Hexagonal Ag2InAlO4 from first principles

This crystal was derived from Cu2GaAlO4 (P-6m2; itself made from CuGaO2 by substitution) by replacing Cu by Ag, then replacing Ga by In.

PBE: plane-wave DFT (Quantum ESPRESSO), gave the structure
MACE-MPA-0+D3(BJ): machine-learned potential, relaxed for itself

Computing times, on virtual CPUs of a shared server
Method | k-points | One run
PBE (Quantum ESPRESSO) | 10×10×1 | 2.7 min on 8 CPUs
MACE-MPA-0+D3(BJ) | n/a | under 1 s on 1 CPU
One run is the wall time to compute the 16-atom cell from scratch, at fixed geometry with those k-points, plus any analysis of its bands, orbitals and charges, which differs between methods.

Property | Method and value
Band gap (eV) | PBE gives 0.53
Formation energy (eV/atom) | PBE gives −1.405, MACE-MPA-0+D3(BJ) gives −1.590
Volume per atom (Å³) | PBE gives 13.28, MACE-MPA-0+D3(BJ) gives 12.97
Bulk modulus (GPa) | MACE-MPA-0+D3(BJ) gives 135

In PBE the gap is indirect; the valence edge is mainly Ag d and O p; the conduction edge is mainly O s, Ag d and In s.

At 0 K, MACE-MPA-0+D3(BJ) finds no imaginary vibration in a supercell of 64 atoms.

data_Ag2InAlO4
_symmetry_space_group_name_H-M 'P-6m2'
_symmetry_Int_Tables_number 187
_cell_length_a 3.113
_cell_length_b 3.113
_cell_length_c 25.313
_cell_angle_alpha 90
_cell_angle_beta 90
_cell_angle_gamma 120
loop_
_atom_site_label
_atom_site_fract_x
_atom_site_fract_y
_atom_site_fract_z
O1 0.3333 0.6667 0.0839
O2 0.6667 0.3333 0.3231
O3 0.6667 0.3333 0.1559
O4 0.3333 0.6667 0.4166
Al1 0 0 0.1199
Ag1 0.6667 0.3333 0.2397
Ag2 0.3333 0.6667 0
Ag3 0.3333 0.6667 0.5
In1 0 0 0.3699

Al has 6 O at 2.01 to 2.02 Å; In has 6 O at 2.15 Å.